Relaxed structures: Pb2SnTiO6

Biaxial strain was applied to Pb2SnTiO6 in the (0001) plane. Positive strain is tensile. The atoms and the rest of the lattice relaxed, so that the only stress is the imposed one.

Pb2SnTiO6 (R3m), -2% biaxial strain in the (0001) plane, relaxed in PBE (VASP):
{"group": "R3m", "cell": {"a": 5.627, "c": 14.391}, "sites": [["O", "9b", 0.0007, 0.5004, 0.7529], ["O", "9b", 0.0179, 0.509, 0.2492], ["Pb", "3a", 0, 0, 0.2249], ["Pb", "3a", 0, 0, 0.7202], ["Sn", "3a", 0, 0, 0.9914], ["Ti", "3a", 0, 0, 0.4894]]}

Pb2SnTiO6 (R3m), -1% biaxial strain in the (0001) plane, relaxed in PBE (VASP):
{"group": "R3m", "cell": {"a": 5.685, "c": 14.292}, "sites": [["O", "9b", 0.0004, 0.5002, 0.753], ["O", "9b", 0.0187, 0.5094, 0.2498], ["Pb", "3a", 0, 0, 0.2249], ["Pb", "3a", 0, 0, 0.7195], ["Sn", "3a", 0, 0, 0.9909], ["Ti", "3a", 0, 0, 0.4886]]}

Pb2SnTiO6 (R3m), +1% biaxial strain in the (0001) plane, relaxed in PBE (VASP):
{"group": "R3m", "cell": {"a": 5.8, "c": 14.116}, "sites": [["O", "9b", 0.0004, 0.5002, 0.2468], ["O", "9b", 0.1767, 0.3533, 0.0824], ["Pb", "3a", 0, 0, 0.2818], ["Pb", "3a", 0, 0, 0.7752], ["Sn", "3a", 0, 0, 0.01], ["Ti", "3a", 0, 0, 0.5131]]}

Pb2SnTiO6 (R3m), +2% biaxial strain in the (0001) plane, relaxed in PBE (VASP):
{"group": "R3m", "cell": {"a": 5.857, "c": 14.038}, "sites": [["O", "9b", 0.001, 0.5005, 0.2467], ["O", "9b", 0.1769, 0.3538, 0.0818], ["Pb", "3a", 0, 0, 0.2824], ["Pb", "3a", 0, 0, 0.7753], ["Sn", "3a", 0, 0, 0.0106], ["Ti", "3a", 0, 0, 0.514]]}

Pb2SnTiO6 (R3m), +2% biaxial strain in the (0001) plane, other dimensions held, relaxed in PBE (VASP):
{"group": "R3m", "cell": {"a": 5.857, "c": 14.202}, "sites": [["O", "9b", 0.001, 0.5005, 0.246], ["O", "9b", 0.1768, 0.3535, 0.0812], ["Pb", "3a", 0, 0, 0.2843], ["Pb", "3a", 0, 0, 0.777], ["Sn", "3a", 0, 0, 0.0106], ["Ti", "3a", 0, 0, 0.5144]]}
